Relaxed structures: Nd2S2Te

In Nd2S2Te, every Nd atom was replaced by La or Ce. Each began in the structure of Nd2S2Te, and the atoms and the lattice relaxed within its symmetry.

Nd2S2Te (P-3m1), spin-polarized, relaxed in PBE (VASP):
{"group": "P-3m1", "cell": {"a": 4.628, "c": 7.725}, "sites": [["Nd", "2d", "1/3", "2/3", 0.267], ["S", "2d", "1/3", "2/3", 0.6343], ["Te", "1a", 0, 0, 0]]}

La2S2Te (P-3m1), relaxed in PBE (VASP):
{"group": "P-3m1", "cell": {"a": 4.74, "c": 7.826}, "sites": [["La", "2d", "1/3", "2/3", 0.2671], ["S", "2d", "1/3", "2/3", 0.6369], ["Te", "1a", 0, 0, 0]]}

La2S2Te (P-3m1), held on the lattice of Nd2S2Te, relaxed in PBE (VASP):
{"group": "P-3m1", "cell": {"a": 4.628, "c": 7.725}, "sites": [["La", "2d", "1/3", "2/3", 0.2637], ["S", "2d", "1/3", "2/3", 0.6356], ["Te", "1a", 0, 0, 0]]}

La2S2Te (P-3m1), held on the lattice of Nd2S2Te, relaxed in r2SCAN (VASP):
{"group": "P-3m1", "cell": {"a": 4.622, "c": 7.731}, "sites": [["La", "2d", "1/3", "2/3", 0.2635], ["S", "2d", "1/3", "2/3", 0.6351], ["Te", "1a", 0, 0, 0]]}
